Computed properties of ZrTi2Se6 (P-3m1)

ZrTi2Se6 was modelled from ZrPt2Se6 (P-3m1; itself made from PtSe2 by substitution) by replacing Pt by Ti.

Method
The geometry is from r2SCAN+D3(BJ) (our DFT code, 500 eV cutoff) under symmetry constraints. Values from the hybrid HSE06+D3(BJ) (our DFT code) and rVV10 (our DFT code) follow a separate relaxation.

Computing times, on virtual CPUs of a shared AMD EPYC server
Method | k-points | One run
r2SCAN+D3(BJ) (our DFT code) | 9×9×2 | 50 s on 1 CPU
rVV10 (our DFT code) | 9×9×2 | 30 s on 1 CPU
r2SCAN-L (VASP) | 9×9×2 | not given
HSE06+D3(BJ) (our DFT code) | 9×9×2 | 55 s on 6 CPUs
One run is the wall time to compute the 9-atom cell from scratch, at fixed geometry with those k-points, plus any analysis of its bands, orbitals and charges, which differs between methods.

HSE06+D3(BJ) (our DFT code): In tests on layered crystals, this functional made a layer's own lattice about 1% too small, and put the layers about 3% too close. HSE06+D3(BJ) tends to make a metal's bands too wide and its moments too large, so a GGA is often nearer to measurement. The density of states is a broadened average over interpolated bands, and can be 20% or more from the value at the Fermi level itself.

Structure
The crystal is trigonal (P-3m1). Its primitive cell in POSCAR format:
ZrTi2Se6
1.0
3.629 0 0
-1.8145 3.1428 0
0 0 18.1732
Se Zr Ti
6 1 2
Direct
0.6667 0.3333 0.0821
0.3333 0.6667 0.9179
0.6667 0.3333 0.41
0.3333 0.6667 0.2452
0.6667 0.3333 0.7548
0.3333 0.6667 0.59
0 0 0.5
0 0 0.8364
0 0 0.1636

Properties
Formation energy (eV/atom): r2SCAN+D3(BJ) gives −1.371, HSE06+D3(BJ) gives −1.349, rVV10 gives −1.141
Volume per atom (Å³): r2SCAN+D3(BJ) gives 23.03, HSE06+D3(BJ) gives 21.39, rVV10 gives 23.59
Bulk modulus (GPa): HSE06+D3(BJ) gives 44, rVV10 gives 38
Density of states at E_F (states/eV per atom): r2SCAN+D3(BJ) gives 0.15, HSE06+D3(BJ) gives 0.07, rVV10 gives 0.28
Shear modulus (GPa): HSE06+D3(BJ) gives 35, rVV10 gives 23

It has no band gap in r2SCAN+D3(BJ), and the states at the Fermi level are mainly Ti d and Se p. It has none in HSE06+D3(BJ) either. The tight-binding model GFN1-xTB has no result, as it relaxes the crystal to another structure.

Stability
At 0 K, r2SCAN+D3(BJ) finds no imaginary vibration at the zone centre.